Crystal record: Mg3Hg3Zn2S8 (C2/m)

Mg3Hg3Zn2S8 was built from Mg3Cd3Zn2S8 (C2/m; itself made from Mg3ZnO4 by substitution) by replacing Cd by Hg.

How was it computed?
r2SCAN: meta-GGA DFT (VASP), gave the structure
PBE: plane-wave DFT (VASP), relaxed for itself
MACE-MPA-0+D3(BJ): machine-learned potential, relaxed for itself

Computing times, on virtual CPUs of a shared server
Method | k-points | Work | Runs | Total CPU time
r2SCAN (VASP) | 7×4×7 | 5 cells of 16 atoms, relaxed | 61 | 25 h
PBE (VASP) | 7×4×7 | 5 cells of 16 atoms, relaxed | 36 | 5.8 h
MACE-MPA-0+D3(BJ) | n/a | 5 cells of 16 atoms, relaxed, some with phonons | 201 | 1.8 min
This crystal was computed as one of a series. A total includes any relaxation, mostly from another method's geometry, and further runs for band edges, spin states, other properties or references, whose cells and meshes can differ.

A machine-learned potential finds that this structure, once disturbed, distorts and gains at least 50 meV per atom. Spin-orbit coupling is left out of the properties listed below, though the crystal holds Hg. The formation energy's elemental references include the S8 molecule.

What does the calculation predict?
Method | Band gap (eV) | Formation energy (eV/atom) | Volume per atom (Å³) | Harmonic-mean electron mass (m_e)
r2SCAN | 1.88 | −0.832 | 20.68 | 0.572
PBE | 1.49 | −0.662 | 21.48 | 0.241
MACE-MPA-0+D3(BJ) | n/a | −0.786 | 20.05 | n/a

In r2SCAN the gap is nearly direct; the valence edge is mainly S p; the conduction edge is mainly Hg s and S p.

What is known of its stability?
At 0 K, MACE-MPA-0+D3(BJ) finds it unstable, with imaginary vibration at the zone centre (down to 80i cm⁻¹).

Where are the atoms?
data_Mg3Hg3Zn2S8
_symmetry_space_group_name_H-M 'C2/m'
_symmetry_Int_Tables_number 12
_cell_length_a 27.201
_cell_length_b 3.7
_cell_length_c 6.579
_cell_angle_alpha 90
_cell_angle_beta 92.16
_cell_angle_gamma 90
loop_
_atom_site_label
_atom_site_fract_x
_atom_site_fract_y
_atom_site_fract_z
Mg1 0.3648 0 0.4268
Mg2 0 0 0.5
S1 0.0844 0 0.7275
S2 0.2919 0 0.1686
S3 0.5453 0 0.3111
S4 0.176 0 0.349
Zn1 0.737 0 0.1857
Hg1 0.1221 0 0.0573
Hg2 0 0.5 0